Orthorhombic In2Al3As5 from first principles

This crystal was derived from In2Al3P5 (Imm2; itself made from AlP by substitution) by replacing P by As.

PBEsol: plane-wave DFT, gave the structure
HSEsol: hybrid DFT, at the PBEsol geometry
MACE-MPA-0: machine-learned potential, relaxed for itself

Computing times, on virtual CPUs of a shared Intel Xeon (Granite Rapids) server
Method | k-points | One run
PBEsol | 7×7×7 | 3.3 min on 2 CPUs
r2SCAN | 7×7×7 | 6.4 min on 1 CPU
HSEsol | 4×4×4 | 8.6 min on 2 CPUs
MACE-MPA-0 | n/a | under 1 s on 1 CPU
One run is the wall time to compute the 10-atom cell from scratch, at fixed geometry with those k-points, plus any analysis of its bands, orbitals and charges, which differs between methods.

In PBEsol, the valence edge lies off the points of symmetry and was only roughly located, which at times puts the hole mass 10% or more off.

Property | Method and value
Band gap (eV) | PBEsol gives 0.69, HSEsol gives 1.48
Formation energy (eV/atom) | PBEsol gives −0.331, MACE-MPA-0 gives −0.370
Volume per atom (Å³) | PBEsol gives 24.80, MACE-MPA-0 gives 25.58
Bulk modulus (GPa) | MACE-MPA-0 gives 66
Harmonic-mean electron mass (m_e) | PBEsol gives 0.061
Harmonic-mean hole mass (m_e) | PBEsol gives 0.36

In PBEsol the gap is nearly direct; the valence edge is mainly As p; the conduction edge is mainly As s and Al s. The tight-binding model GFN1-xTB has no result, as it failed a test of convergence.

At 0 K, MACE-MPA-0 finds no imaginary vibration in a supercell of 80 atoms.

{"space_group": "Imm2 (No. 44)", "abc_angstrom": [4.123, 20.648, 5.827], "angles": [90, 90, 90], "sites": [["Al", "4d", 0, 0.4056, 0.9993], ["Al", "2a", 0, 0, 0.9977], ["As", "4d", 0, 0.0935, 0.7355], ["As", "2b", 0.5, 0, 0.2377], ["As", "4d", 0, 0.3059, 0.7721], ["In", "4d", 0, 0.1966, 0.0003]]}

Al has 4 As at 2.45 to 2.49 Å; In has 4 As at 2.60 to 2.63 Å.